Trigonal Sc9Al3O2 from first principles

The starting structure is a calculated one from the Alexandria database (agm005609119).

Method
Structure relaxed by PBEsol in our DFT code. Relaxed separately: the machine-learned potential MACE-MPA-0.

Computing times, on virtual CPUs of a shared AMD EPYC server
Method | k-points | One run
PBEsol (our DFT code) | 7×7×5 | 40 s on 1 CPU
r2SCAN (our DFT code) | 7×7×5 | 40 s on 1 CPU
MGGAC (VASP) | 7×7×5 | not given
HSE06 (our DFT code) | 4×4×3 | 80 s on 2 CPUs
MN12-SX (VASP) | 4×4×3 | not given
MACE-MPA-0 | n/a | under 1 s on 1 CPU
One run is the wall time to compute the 14-atom cell from scratch, at fixed geometry with those k-points, plus any analysis of its bands, orbitals and charges, which differs between methods.

The density of states is a broadened average over interpolated bands, and can be 20% or more from the value at the Fermi level itself. The k-mesh alone can make changes of about 3% in the density of states, so its trend here is hardly resolved.

Properties
Property | Method and value
Formation energy (eV/atom) | PBEsol gives −1.161
Bulk modulus (GPa) | PBEsol gives 92, MACE-MPA-0 gives 75
Density of states within 0.4 eV of E_F (states/eV per atom) | PBEsol gives 0.84
Shear modulus (GPa) | PBEsol gives 57, MACE-MPA-0 gives 49

Stability
At 0 K, PBEsol finds no imaginary vibration at the zone centre, though MACE-MPA-0 finds a vibration that is very soft or unstable.

Structure
The crystal is trigonal (P-3m1). Its primitive cell in fractional coordinates:
a, b, c = 6.166, 6.166, 7.558 Å; α, β, γ = 90°, 90°, 120°
O 0.3333 0.6667 0.1621
O 0.6667 0.3333 0.8379
Al 0 0 0
Al 0.3333 0.6667 0.6658
Al 0.6667 0.3333 0.3342
Sc 0.5 0 0
Sc 0 0.5 0
Sc 0.5 0.5 0
Sc 0.1677 0.8323 0.332
Sc 0.8323 0.1677 0.668
Sc 0.1677 0.3354 0.332
Sc 0.8323 0.6646 0.668
Sc 0.6646 0.8323 0.332
Sc 0.3354 0.1677 0.668